Crystal record: Hf2ZrTiSe8 (P2)

The starting structure is that of HfSe2 (P-3m1), with 1/4 of the Hf replaced by Zr and 1/4 of the Hf replaced by Ti in one ordered arrangement.

We optimised the atoms and lattice with plane-wave r2SCAN+D3(BJ) in VASP, keeping the symmetry. For comparison we relaxed it with rev-vdW-DF2 (VASP).

Computing times, on virtual CPUs of a shared Intel Xeon server
Method | k-points | One run
r2SCAN+D3(BJ) (VASP) | 5×4×5 | not given
r2SCAN+D3(BJ) (GPAW) | 5×4×5 | 4.3 min on 8 CPUs
rev-vdW-DF2 (VASP) | 5×4×5 | not given
One run is the wall time to compute the 12-atom cell from scratch, at fixed geometry with those k-points, plus any analysis of its bands, orbitals and charges, which differs between methods.

The density of states is a broadened average over interpolated bands, and can be 20% or more from the value at the Fermi level itself.

data_Hf2ZrTiSe8
_symmetry_space_group_name_H-M 'P2'
_symmetry_Int_Tables_number 3
_cell_length_a 6.144
_cell_length_b 7.422
_cell_length_c 6.421
_cell_angle_alpha 90
_cell_angle_beta 90.08
_cell_angle_gamma 90
loop_
_atom_site_label
_atom_site_fract_x
_atom_site_fract_y
_atom_site_fract_z
Ti1 0 0.7497 0.5
Se1 0.2512 0.7522 0.1781
Se2 0.2491 0.993 0.663
Se3 0.2565 0.2476 0.1675
Se4 0.2505 0.5071 0.659
Zr1 0 0.5028 0
Hf1 0 0.9986 0
Hf2 0 0.2492 0.5

Band gap (eV): r2SCAN+D3(BJ) gives 0.39, rev-vdW-DF2 gives 0.00
Formation energy (eV/atom): r2SCAN+D3(BJ) gives −1.492, rev-vdW-DF2 gives −1.292
Volume per atom (Å³): r2SCAN+D3(BJ) gives 24.40, rev-vdW-DF2 gives 24.08
Density of states within 0.4 eV of E_F (states/eV per atom): rev-vdW-DF2 gives 0.24

In r2SCAN+D3(BJ) the gap is indirect; the valence edge is mainly Se p; the conduction edge is mainly Ti d and Hf d.